Tetragonal Pt2IrAl6 from first principles

This crystal was built from Pt2CuAl6 (I4/mmm; itself made from PtAl2 by substitution) by replacing Cu by Ir.

How was it computed?
Structure relaxed by PBE in a DFT program. Relaxed separately: the machine-learned potential PET-MAD-S 1.6.

Computing times, on virtual CPUs of a shared Intel Xeon (Granite Rapids) server
Method | k-points | One run
PBE | 8×8×8 | 49 s on 1 CPU
r2SCAN | 8×8×8 | 89 s on 2 CPUs
PET-MAD-S 1.6 | n/a | under 1 s on 1 CPU
One run is the wall time to compute the 9-atom cell from scratch, at fixed geometry with those k-points, plus any analysis of its bands, orbitals and charges, which differs between methods.

The density of states is a broadened average over interpolated bands, and can be 20% or more from the value at the Fermi level itself. PBE: This metal's shear constants change too much with the k-mesh or smearing to give.

Where are the atoms?
The crystal is tetragonal (I4/mmm). Its primitive cell in POSCAR format:
Pt2IrAl6
1.0
0 -4.1882 0
-4.1882 0 0
2.0941 -2.0941 -8.9211
Al Ir Pt
6 1 2
Direct
0.0812 0.4188 0.8375
0.9188 0.5812 0.1625
0.4188 0.0812 0.1625
0.25 0.25 0.5
0.75 0.75 0.5
0.5812 0.9188 0.8375
0 0 0
0.6672 0.3328 0.6656
0.3328 0.6672 0.3344

What does the calculation predict?
Formation energy (eV/atom): PBE gives −0.824, PET-MAD-S 1.6 gives −0.893
Volume per atom (Å³): PBE gives 17.39, PET-MAD-S 1.6 gives 17.20
Bulk modulus (GPa): PBE gives 132, PET-MAD-S 1.6 gives 129
Density of states at E_F (states/eV per atom): PBE gives 0.45
Highest phonon at Γ (cm⁻¹): PBE gives 309, PET-MAD-S 1.6 gives 316

It has no band gap in PBE.

What is known of its stability?
At 0 K, PBE finds no imaginary vibration at the zone centre.